Computed properties of Mn4C2PSe (P-6m2)

This crystal was derived from Ti4C2PSe (P-6m2) by replacing Ti by Mn.

Method
r2SCAN: meta-GGA DFT (our DFT code), gave the structure
HSE06: hybrid DFT (our DFT code), relaxed for itself

Computing times, on virtual CPUs of a shared AMD EPYC server
Method | k-points | One run
r2SCAN (our DFT code) | 15×15×4 | 2.9 min on 1 CPU
r2SCAN+rVV10 (VASP) | 15×15×4 | not given
r2SCAN+SOC (VASP) | 15×15×4 | not given
HSE06 (our DFT code) | 12×12×3 | 51 s on 12 CPUs
PBEsol+DMFT (w2dynamics) | 18×18×6 | not given
One run is the wall time to compute the 8-atom cell from scratch, at fixed geometry with those k-points, plus any analysis of its bands, orbitals and charges, which differs between methods. DMFT's k-points and times are for primitive cells, which can have fewer atoms, and one run covers its bands and all the iterations of its loop.

r2SCAN tends to overstate a metal's moments. The formation energy's elemental references include diamond-cubic C, antiferromagnetic fcc Mn and orthorhombic P. HSE06 tends to make a metal's bands too wide and its moments too large, so a GGA is often nearer to measurement. Bulk Mn4C2PSe was computed with parallel spins. At its relaxed geometry under PBEsol, the lower of two antiparallel starts ends about 45 meV per magnetic atom higher, and no other order was tried. That test may not hold for r2SCAN, which finds much larger moments.

Structure
The crystal is hexagonal (P-6m2). Its primitive cell in JSON:
{"lattice_angstrom": [[3.1172, 0.0, 0.0], [-1.5586, 2.6996, 0.0], [0.0, 0.0, 11.0035]], "species": ["C", "C", "P", "Mn", "Mn", "Mn", "Mn", "Se"], "fractional": [[0.6667, 0.3333, 0.2394], [0.6667, 0.3333, 0.7606], [0.0, 0.0, 0.0], [0.0, 0.0, 0.3299], [0.0, 0.0, 0.6701], [0.3333, 0.6667, 0.1442], [0.3333, 0.6667, 0.8558], [0.3333, 0.6667, 0.5]]}

Properties
Formation energy (eV/atom): r2SCAN gives −0.156
Spin moment per atom (μB): r2SCAN gives 1.31, HSE06 gives 1.86
Volume per atom (Å³): r2SCAN gives 11.57
Bulk modulus (GPa): r2SCAN gives 119

It has no band gap in r2SCAN, and the states at the Fermi level are mainly Mn d. It has none in HSE06 either. PBEsol in our DFT code disagrees on the bulk modulus, giving 198 GPa. The machine-learned potential MACE-MPA-0 disagrees on the bulk modulus, giving 89 GPa. RPA@PBEsol in the program VASP has no result, as its orbitals don't keep the cell's spin state. Dynamical mean-field theory (PBEsol+DMFT in w2dynamics; U = 6 eV and J = 0.76 eV on Mn d; a static U of 2 eV on P p and 3 eV on Se p) describes the paramagnet at 600 K. Such results depend on U and J, and some true Mott insulators stay metals. The paramagnet is a bad metal, in which d electrons of Mn scatter too strongly to form quasiparticles, so it has no mass enhancement. It has unscreened d moments of up to 2.1 μB.

Stability
At 0 K, PBEsol in our DFT code finds no imaginary vibration at the zone centre, though the machine-learned potential MACE-MPA-0 finds it unstable, with imaginary vibration in a supercell of 32 atoms (down to 27i cm⁻¹).